Relaxed structures: InAlSb2

The amount of Sn in strained InAlSb2 was varied, by putting it in place of one Sb atom in cells of 32, 16 and 8 atoms. In each cell the atoms and the lattice normal to the strained plane relaxed.

Sn substituting for Sb in InAlSb2 (P-4m2), under -2.25% of biaxial strain in the (001) plane, 6.25% Sn, relaxed in PBEsol (VASP):
{"group": "Fmm2", "cell": {"a": 17.488, "b": 17.488, "c": 13.051}, "sites": [["Al", "8d", 0.1251, 0, 0.126], ["Al", "8d", 0.1254, 0, 0.6249], ["Al", "16e", 0.1244, 0.2496, 0.124], ["In", "8c", 0, 0.1192, 0.8762], ["In", "8c", 0, 0.1255, 0.374], ["In", "16e", 0.2486, 0.1255, 0.8755], ["Sb", "4a", 0, 0, 0.5073], ["Sb", "8b", 0.25, 0.25, 0.0085], ["Sb", "8c", 0, 0.2483, 0.0058], ["Sb", "8d", 0.2498, 0, 0.0072], ["Sb", "16e", 0.124, 0.1255, 0.7412], ["Sb", "16e", 0.1263, 0.1253, 0.2428], ["Sn", "4a", 0, 0, 0.0136]]}

Sn substituting for Sb in InAlSb2 (P-4m2), under -2.25% of biaxial strain in the (001) plane, 12.5% Sn, relaxed in PBEsol (VASP):
16
Lattice="8.7441 0 0 0 -8.7441 0 4.3721 4.3721 -6.5446" pbc="T T T"
Al 8.744 -4.356 -6.521
Al 8.744 -0.016 -6.521
Sn 4.372 -2.186 -5.145
Sb 8.744 -2.186 -4.954
Sb 4.372 2.186 -4.991
Sb 8.744 2.186 -4.995
In 2.305 -2.186 -3.296
In 6.439 -2.186 -3.296
In 2.186 -6.558 -3.248
In 6.558 -6.558 -3.248
Sb 2.194 -4.347 -1.531
Sb 6.55 -4.347 -1.531
Sb 2.194 -0.026 -1.531
Sb 6.55 -0.026 -1.531
Al 8.744 -4.341 -0.011
Al 8.744 -0.031 -0.011

Sn substituting for Sb in InAlSb2 (P-4m2), under -2.25% of biaxial strain in the (001) plane, 25% Sn, relaxed in PBEsol (VASP):
8
Lattice="4.3721 4.3721 0 4.3721 -4.3721 0 4.3721 0 -6.5982" pbc="T T T"
Al 8.744 0.01 -6.592
Al 8.744 4.362 -6.592
Sn 8.744 -2.186 -5.101
Sb 8.744 2.186 -5.035
In 6.612 -2.186 -3.298
In 6.505 2.186 -3.298
Sb 2.186 0 -1.537
Sb 6.558 0 -1.537
